Computed properties of ErNiAs (F-43m)

ErNiAs was modelled from HoNiBi (F-43m) by replacing Ho by Er, then replacing Bi by As.

How was it computed?
We optimised the atoms and lattice with plane-wave PBEsol in our DFT code, keeping the symmetry. For comparison we relaxed it with PBEsol+U (VASP; U = 6 eV on Er f) and the machine-learned potential PET-OMat-S.

Computing times, on virtual CPUs of a shared Intel Xeon server
Method | k-points | One run
PBEsol (our DFT code) | 10×10×10 | 2.5 min on 1 CPU
PBEsol+U (VASP) | 10×10×10 | not given
r2SCAN (our DFT code) | 10×10×10 | 2.9 min on 1 CPU
HSE06 (our DFT code) | 8×8×8 | 97 s on 16 CPUs
HSEsol (our DFT code) | 8×8×8 | 1.8 min on 16 CPUs
PET-OMat-S | n/a | under 1 s on 1 CPU
PBEsol+DMFT (w2dynamics) | 18×18×18 | not given
One run is the wall time to compute the 3-atom cell from scratch, at fixed geometry with those k-points, plus any analysis of its bands, orbitals and charges, which differs between methods. DMFT's k-points and times are for primitive cells, which can have fewer atoms, and one run covers its bands and all the iterations of its loop.

PBEsol: Without U the 4f levels lie too near the Fermi level. PBEsol+U: An open 4f shell can settle in one of several states. Bulk ErNiAs was computed with parallel spins. At its relaxed geometry under PBEsol, the lower of two antiparallel starts ends within 15 meV per magnetic atom, so the true order is left open.

Where are the atoms?
The crystal is cubic (F-43m). Its primitive cell in extended XYZ format, in Å:
3
Lattice="0 2.9919 2.9919 2.9919 0 2.9919 2.9919 2.9919 0" pbc="T T T"
Ni 4.488 4.488 4.488
Er 0 0 0
As 2.992 2.992 2.992

What does the calculation predict?
Band gap (eV): PBEsol gives 0.00, PBEsol+U gives 0.34
Formation energy (eV/atom): PBEsol gives −0.878, PET-OMat-S gives −0.945
Spin moment per atom (μB): PBEsol gives 0.97, PBEsol+U gives 1.00
Volume per atom (Å³): PBEsol gives 17.85, PBEsol+U gives 17.75, PET-OMat-S gives 18.45
Bulk modulus (GPa): PBEsol gives 105, PET-OMat-S gives 112

It has no band gap in PBEsol, and the states at the Fermi level are mainly Er f. Dynamical mean-field theory (PBEsol+DMFT in w2dynamics; U = 8.5 eV and J = 0.93 eV on Ni d; a static U of 2 eV on As p; no 4f states) describes the paramagnet at 600 K. Such results depend on U and J, and a gap is typically 0.6 eV off. The paramagnet is an insulator, whose states are 47% Ni d just below the gap and 30% just above. It has a gap of about 0.5 eV and no large unscreened d moment.

What is known of its stability?
At 0 K, PBEsol finds no imaginary vibration at the zone centre.